Computed properties of Mg4CdBeS6 (P2/m)

Mg4CdBeS6 was modelled from Mg4CdZnS6 (P2/m; itself made from Mg2ZnO3 by substitution) by replacing Zn by Be.

How was it computed?
HSE06: hybrid DFT (our DFT code), gave the structure
r2SCAN: meta-GGA DFT (our DFT code), relaxed for itself
MACE-MPA-0: machine-learned potential, relaxed for itself

Computing times, on virtual CPUs of a shared AMD EPYC server
Method | k-points | One run
HSE06 (our DFT code) | 4×7×3 | 63 s on 2 CPUs
HSE06 (VASP) | 3×4×2 | not given
r2SCAN (our DFT code) | 4×7×3 | 47 s on 1 CPU
SCAN (VASP) | 4×7×3 | not given
TASK (VASP) | 4×7×3 | not given
SCAN0 (VASP) | 2×4×2 | not given
MACE-MPA-0 | n/a | under 1 s on 1 CPU
One run is the wall time to compute the 12-atom cell from scratch, at fixed geometry with those k-points, plus any analysis of its bands, orbitals and charges, which differs between methods. Semilocal runs correct the energies, forces and stresses of HSE06 (VASP) for a coarse k-mesh, and a single run's time leaves them out.

A machine-learned potential finds that this structure, once disturbed, distorts and gains at least 49 meV per atom. The formation energy's elemental references include the S8 molecule.

Where are the atoms?
The crystal is monoclinic (P2/m). Its primitive cell in fractional coordinates:
a, b, c = 6.374, 3.686, 8.949 Å; α, β, γ = 90°, 88.66°, 90°
Mg 0.1569 0.5 0.6681
Mg 0.3258 0 0.3336
Mg 0.6742 0 0.6664
Mg 0.8431 0.5 0.3319
S 0.1767 0.5 0.1698
S 0.2718 0 0.8471
S 0 0 0.5
S 0.7282 0 0.1529
S 0.8233 0.5 0.8302
S 0.5 0.5 0.5
Be 0 0 0
Cd 0.5 0.5 0

What does the calculation predict?
Method | Band gap (eV) | Formation energy (eV/atom) | Volume per atom (Å³) | Bulk modulus (GPa)
HSE06 | 2.81 | −1.207 | 17.52 | n/a
r2SCAN | 2.37 | −1.297 | 17.56 | n/a
MACE-MPA-0 | n/a | −1.060 | 17.93 | 35

In HSE06 the gap is indirect; the valence edge is mainly S p. PBEsol in our DFT code disagrees on the bulk modulus, giving 81 GPa. SCAN0 typically makes a semiconductor's gap 0.7 eV too wide. The hybrid SCAN0 in the program VASP disagrees on the band gap, giving 3.83 eV. BLYP in the program VASP has no result, as it relaxes the crystal to another structure.

What is known of its stability?
At 0 K, PBEsol in our DFT code finds it unstable, with imaginary vibration at the zone centre (down to 243i cm⁻¹).